Relaxed structures: NbIr

In NbIr, one Ir atom in 16 was replaced by Mo, Sn or Bi. All runs used one cell of 32 atoms, in which the atoms and the lattice relaxed.

Mo substituting for Ir in NbIr (P4/mmm), 1 in 16, relaxed in r2SCAN:
{"group": "I4/mmm", "cell": {"a": 8.139, "c": 15.424}, "sites": [["Ir", "2b", 0, 0, 0.5], ["Ir", "4c", 0, 0.5, 0], ["Ir", "4d", 0, 0.5, 0.25], ["Ir", "4e", 0, 0, 0.2353], ["Ir", "8f", 0.25, 0.25, 0.25], ["Ir", "8h", 0.2491, 0.2491, 0], ["Mo", "2a", 0, 0, 0], ["Nb", "16n", 0, 0.239, 0.374], ["Nb", "16n", 0, 0.2639, 0.1258]]}

Mo substituting for Ir in NbIr (P4/mmm), 1 in 16, relaxed in PBEsol:
{"group": "I4/mmm", "cell": {"a": 8.05, "c": 15.458}, "sites": [["Ir", "2b", 0, 0, 0.5], ["Ir", "4c", 0, 0.5, 0], ["Ir", "4d", 0, 0.5, 0.25], ["Ir", "4e", 0, 0, 0.2417], ["Ir", "8f", 0.25, 0.25, 0.25], ["Ir", "8h", 0.2494, 0.2494, 0], ["Mo", "2a", 0, 0, 0], ["Nb", "16n", 0, 0.2422, 0.3745], ["Nb", "16n", 0, 0.2599, 0.1262]]}

Sn substituting for Ir in NbIr (P4/mmm), 1 in 16, relaxed in r2SCAN:
{"group": "I4/mmm", "cell": {"a": 8.087, "c": 15.68}, "sites": [["Ir", "2b", 0, 0, 0.5], ["Ir", "4c", 0, 0.5, 0], ["Ir", "4d", 0, 0.5, 0.25], ["Ir", "4e", 0, 0, 0.2425], ["Ir", "8f", 0.25, 0.25, 0.25], ["Ir", "8h", 0.2494, 0.2494, 0.5], ["Nb", "16n", 0, 0.2426, 0.3746], ["Nb", "16n", 0, 0.2628, 0.1289], ["Sn", "2a", 0, 0, 0]]}

Sn substituting for Ir in NbIr (P4/mmm), 1 in 16, relaxed in PBEsol:
{"group": "I4/mmm", "cell": {"a": 8.023, "c": 15.64}, "sites": [["Ir", "2b", 0, 0, 0.5], ["Ir", "4c", 0, 0.5, 0], ["Ir", "4d", 0, 0.5, 0.25], ["Ir", "4e", 0, 0, 0.2444], ["Ir", "8f", 0.25, 0.25, 0.25], ["Ir", "8h", 0.249, 0.249, 0.5], ["Nb", "16n", 0, 0.2438, 0.3747], ["Nb", "16n", 0, 0.2613, 0.1288], ["Sn", "2a", 0, 0, 0]]}

Bi substituting for Ir in NbIr (P4/mmm), 1 in 16, relaxed in r2SCAN:
{"group": "I4/mmm", "cell": {"a": 8.093, "c": 15.747}, "sites": [["Bi", "2a", 0, 0, 0], ["Ir", "2b", 0, 0, 0.5], ["Ir", "4c", 0, 0.5, 0], ["Ir", "4d", 0, 0.5, 0.25], ["Ir", "4e", 0, 0, 0.2422], ["Ir", "8f", 0.25, 0.25, 0.25], ["Ir", "8h", 0.2466, 0.2466, 0.5], ["Nb", "16n", 0, 0.2424, 0.3744], ["Nb", "16n", 0, 0.2645, 0.1299]]}

Bi substituting for Ir in NbIr (P4/mmm), 1 in 16, relaxed in PBEsol:
{"group": "I4/mmm", "cell": {"a": 8.034, "c": 15.687}, "sites": [["Bi", "2a", 0, 0, 0], ["Ir", "2b", 0, 0, 0.5], ["Ir", "4c", 0, 0.5, 0], ["Ir", "4d", 0, 0.5, 0.25], ["Ir", "4e", 0, 0, 0.2437], ["Ir", "8f", 0.25, 0.25, 0.25], ["Ir", "8h", 0.2462, 0.2462, 0.5], ["Nb", "16n", 0, 0.2433, 0.3744], ["Nb", "16n", 0, 0.2633, 0.1297]]}
